Relaxed structures: Ta3Nb2V2N7

The amount of Sn in Ta3Nb2V2N7 was varied, by putting it in place of one Nb atom (site 1 of 2) in cells of 56 and 28 atoms. In each cell the atoms and the lattice relaxed.

Ta3Nb2V2N7 (P3m1), relaxed in PBEsol:
{"group": "P3m1", "cell": {"a": 2.881, "c": 19.569}, "sites": [["N", "1c", "2/3", "1/3", 0.0043], ["N", "1c", "2/3", "1/3", 0.1515], ["N", "1c", "2/3", "1/3", 0.2837], ["N", "1c", "2/3", "1/3", 0.4307], ["N", "1c", "2/3", "1/3", 0.5624], ["N", "1c", "2/3", "1/3", 0.7099], ["N", "1c", "2/3", "1/3", 0.8574], ["Nb", "1a", 0, 0, 0.6361], ["Nb", "1a", 0, 0, 0.7833], ["Ta", "1a", 0, 0, 0.0783], ["Ta", "1a", 0, 0, 0.3573], ["Ta", "1a", 0, 0, 0.9306], ["V", "1a", 0, 0, 0.2177], ["V", "1a", 0, 0, 0.4969]]}

Ta3Nb2V2N7 (P3m1), relaxed in r2SCAN+D3(BJ):
{"group": "P3m1", "cell": {"a": 2.886, "c": 19.613}, "sites": [["N", "1c", "2/3", "1/3", 0.0044], ["N", "1c", "2/3", "1/3", 0.1514], ["N", "1c", "2/3", "1/3", 0.2838], ["N", "1c", "2/3", "1/3", 0.4304], ["N", "1c", "2/3", "1/3", 0.5622], ["N", "1c", "2/3", "1/3", 0.7099], ["N", "1c", "2/3", "1/3", 0.8577], ["Nb", "1a", 0, 0, 0.636], ["Nb", "1a", 0, 0, 0.7834], ["Ta", "1a", 0, 0, 0.0783], ["Ta", "1a", 0, 0, 0.3572], ["Ta", "1a", 0, 0, 0.9307], ["V", "1a", 0, 0, 0.2177], ["V", "1a", 0, 0, 0.4967]]}

Ta3Nb2V2N7 (P3m1), relaxed in HSE06:
{"group": "P3m1", "cell": {"a": 2.882, "c": 19.559}, "sites": [["N", "1c", "2/3", "1/3", 0.0043], ["N", "1c", "2/3", "1/3", 0.1517], ["N", "1c", "2/3", "1/3", 0.2837], ["N", "1c", "2/3", "1/3", 0.4309], ["N", "1c", "2/3", "1/3", 0.5623], ["N", "1c", "2/3", "1/3", 0.7098], ["N", "1c", "2/3", "1/3", 0.8572], ["Nb", "1a", 0, 0, 0.636], ["Nb", "1a", 0, 0, 0.7831], ["Ta", "1a", 0, 0, 0.0784], ["Ta", "1a", 0, 0, 0.3573], ["Ta", "1a", 0, 0, 0.9305], ["V", "1a", 0, 0, 0.2178], ["V", "1a", 0, 0, 0.497]]}

Sn substituting for Nb (site 1 of 2) in Ta3Nb2V2N7 (P3m1), 12.5% Sn, spin-polarized, relaxed in r2SCAN:
{"group": "P3m1", "cell": {"a": 5.798, "c": 19.771}, "sites": [["N", "1b", "1/3", "2/3", 0.0054], ["N", "1b", "1/3", "2/3", 0.1512], ["N", "1b", "1/3", "2/3", 0.283], ["N", "1b", "1/3", "2/3", 0.4288], ["N", "1b", "1/3", "2/3", 0.5628], ["N", "1b", "1/3", "2/3", 0.7094], ["N", "1b", "1/3", "2/3", 0.8599], ["N", "3d", 0.3333, 0.1666, 0.0053], ["N", "3d", 0.3334, 0.1667, 0.1512], ["N", "3d", 0.3334, 0.1667, 0.283], ["N", "3d", 0.3335, 0.1667, 0.4282], ["N", "3d", 0.334, 0.167, 0.8597], ["N", "3d", 0.3439, 0.172, 0.7158], ["N", "3d", 0.3461, 0.173, 0.5564], ["Nb", "1a", 0, 0, 0.7857], ["Nb", "3d", 0.0006, 0.5003, 0.6363], ["Nb", "3d", 0.5011, 0.0022, 0.7851], ["Sn", "1a", 0, 0, 0.636], ["Ta", "1a", 0, 0, 0.0785], ["Ta", "1a", 0, 0, 0.3559], ["Ta", "1a", 0, 0, 0.9318], ["Ta", "3d", 0, 0.5, 0.0785], ["Ta", "3d", 0.0003, 0.5002, 0.9318], ["Ta", "3d", 0.0004, 0.5002, 0.3561], ["V", "1a", 0, 0, 0.2172], ["V", "1a", 0, 0, 0.4939], ["V", "3d", 0.5, 0, 0.2172], ["V", "3d", 0.5019, 0.0038, 0.4956]]}

Sn substituting for Nb (site 1 of 2) in Ta3Nb2V2N7 (P3m1), 12.5% Sn, spin-polarized, relaxed in PBEsol:
{"group": "P3m1", "cell": {"a": 5.768, "c": 19.67}, "sites": [["N", "1b", "1/3", "2/3", 0.0053], ["N", "1b", "1/3", "2/3", 0.1515], ["N", "1b", "1/3", "2/3", 0.2829], ["N", "1b", "1/3", "2/3", 0.4291], ["N", "1b", "1/3", "2/3", 0.5628], ["N", "1b", "1/3", "2/3", 0.7095], ["N", "1b", "1/3", "2/3", 0.8597], ["N", "3d", 0.3334, 0.1667, 0.0052], ["N", "3d", 0.3334, 0.1667, 0.4285], ["N", "3d", 0.3336, 0.1668, 0.2828], ["N", "3d", 0.3336, 0.1668, 0.1514], ["N", "3d", 0.334, 0.167, 0.8594], ["N", "3d", 0.3455, 0.1727, 0.7159], ["N", "3d", 0.3478, 0.1739, 0.5564], ["Nb", "1a", 0, 0, 0.7855], ["Nb", "3d", 0.0002, 0.5001, 0.6363], ["Nb", "3d", 0.501, 0.0021, 0.785], ["Sn", "1a", 0, 0, 0.6358], ["Ta", "1a", 0, 0, 0.0786], ["Ta", "1a", 0, 0, 0.3559], ["Ta", "1a", 0, 0, 0.9317], ["Ta", "3d", 0.0001, 0.5, 0.0786], ["Ta", "3d", 0.0004, 0.5002, 0.9317], ["Ta", "3d", 0.0005, 0.5002, 0.3562], ["V", "1a", 0, 0, 0.2172], ["V", "1a", 0, 0, 0.494], ["V", "3d", 0.5, 0, 0.2172], ["V", "3d", 0.5019, 0.0037, 0.4955]]}

Sn substituting for Nb (site 1 of 2) in Ta3Nb2V2N7 (P3m1), 12.5% Sn, spin-polarized, relaxed in r2SCAN+D3(BJ):
{"group": "P3m1", "cell": {"a": 5.776, "c": 19.708}, "sites": [["N", "1b", "1/3", "2/3", 0.0054], ["N", "1b", "1/3", "2/3", 0.1514], ["N", "1b", "1/3", "2/3", 0.283], ["N", "1b", "1/3", "2/3", 0.4289], ["N", "1b", "1/3", "2/3", 0.5626], ["N", "1b", "1/3", "2/3", 0.7094], ["N", "1b", "1/3", "2/3", 0.8598], ["N", "3d", 0.3333, 0.1666, 0.0053], ["N", "3d", 0.3334, 0.1667, 0.1514], ["N", "3d", 0.3334, 0.1667, 0.2829], ["N", "3d", 0.3334, 0.1667, 0.4283], ["N", "3d", 0.334, 0.167, 0.8596], ["N", "3d", 0.3436, 0.1718, 0.7155], ["N", "3d", 0.3456, 0.1728, 0.5565], ["Nb", "1a", 0, 0, 0.7856], ["Nb", "3d", 0.0005, 0.5003, 0.6362], ["Nb", "3d", 0.501, 0.002, 0.785], ["Sn", "1a", 0, 0, 0.636], ["Ta", "1a", 0, 0, 0.0786], ["Ta", "1a", 0, 0, 0.3559], ["Ta", "1a", 0, 0, 0.9317], ["Ta", "3d", 0, 0.5, 0.0786], ["Ta", "3d", 0.0003, 0.5002, 0.9317], ["Ta", "3d", 0.0004, 0.5002, 0.3562], ["V", "1a", 0, 0, 0.2172], ["V", "1a", 0, 0, 0.4939], ["V", "3d", 0.5, 0, 0.2173], ["V", "3d", 0.5018, 0.0035, 0.4956]]}

Sn substituting for Nb (site 1 of 2) in Ta3Nb2V2N7 (P3m1), 25% Sn, relaxed in r2SCAN (doubtful: the cells may differ in a second way, such as a distortion that only some of them made, so their differences needn't come from the stated change):
28
Lattice="2.9085 0 0 -1.4543 2.5189 0 0 0 40.3519" pbc="T T T"
Ta 1.387 2.494 1.361
N 1.387 0.815 2.789
V 1.387 2.494 4.102
N 1.387 0.815 5.393
Ta 1.387 2.494 6.845
N 1.387 0.815 8.232
V 1.387 2.494 9.633
N 1.387 0.815 10.671
Sn 1.387 0.815 12.888
N 1.387 0.815 15.025
Nb 1.387 2.494 16.262
N 1.387 0.815 17.767
Ta 1.387 2.494 19.164
N 1.387 0.815 20.623
Ta 1.387 2.494 22.064
N 1.387 0.815 23.5
V 1.387 2.494 24.803
N 1.387 0.815 26.108
Ta 1.387 2.494 27.545
N 1.387 0.815 28.981
V 1.387 2.494 30.289
N 1.387 0.815 31.58
Nb 1.387 2.494 33.027
N 1.387 0.815 34.479
Nb 1.387 2.494 35.922
N 1.387 0.815 37.382
Ta 1.387 2.494 38.816
N 1.387 0.815 40.26

Sn substituting for Nb (site 1 of 2) in Ta3Nb2V2N7 (P3m1), 25% Sn, relaxed in PBEsol (doubtful: the cells may differ in a second way, such as a distortion that only some of them made, so their differences needn't come from the stated change):
28
Lattice="2.8929 0 0 -1.4465 2.5054 0 0 0 40.1598" pbc="T T T"
Ta 1.379 2.481 1.347
N 1.379 0.811 2.772
V 1.379 2.481 4.073
N 1.379 0.811 5.355
Ta 1.379 2.481 6.804
N 1.379 0.811 8.191
V 1.379 2.481 9.573
N 1.379 0.811 10.612
Sn 1.379 0.811 12.824
N 1.379 0.811 14.961
Nb 1.379 2.481 16.196
N 1.379 0.811 17.688
Ta 1.379 2.481 19.081
N 1.379 0.811 20.533
Ta 1.379 2.481 21.968
N 1.379 0.811 23.401
V 1.379 2.481 24.693
N 1.379 0.811 25.988
Ta 1.379 2.481 27.421
N 1.379 0.811 28.855
V 1.379 2.481 30.151
N 1.379 0.811 31.434
Nb 1.379 2.481 32.87
N 1.379 0.811 34.312
Nb 1.379 2.481 35.745
N 1.379 0.811 37.193
Ta 1.379 2.481 38.622
N 1.379 0.811 40.06

Sn substituting for Nb (site 1 of 2) in Ta3Nb2V2N7 (P3m1), 25% Sn, relaxed in r2SCAN+D3(BJ) (doubtful: the cells may differ in a second way, such as a distortion that only some of them made, so their differences needn't come from the stated change):
28
Lattice="2.8975 0 0 -1.4487 2.5093 0 0 0 40.227" pbc="T T T"
Ta 1.382 2.485 1.359
N 1.382 0.812 2.784
V 1.382 2.485 4.09
N 1.382 0.812 5.377
Ta 1.382 2.485 6.826
N 1.382 0.812 8.213
V 1.382 2.485 9.604
N 1.382 0.812 10.643
Sn 1.382 0.812 12.846
N 1.382 0.812 14.971
Nb 1.382 2.485 16.209
N 1.382 0.812 17.709
Ta 1.382 2.485 19.103
N 1.382 0.812 20.559
Ta 1.382 2.485 21.995
N 1.382 0.812 23.43
V 1.382 2.485 24.726
N 1.382 0.812 26.025
Ta 1.382 2.485 27.46
N 1.382 0.812 28.893
V 1.382 2.485 30.195
N 1.382 0.812 31.48
Nb 1.382 2.485 32.924
N 1.382 0.812 34.372
Nb 1.382 2.485 35.81
N 1.382 0.812 37.265
Ta 1.382 2.485 38.696
N 1.382 0.812 40.137
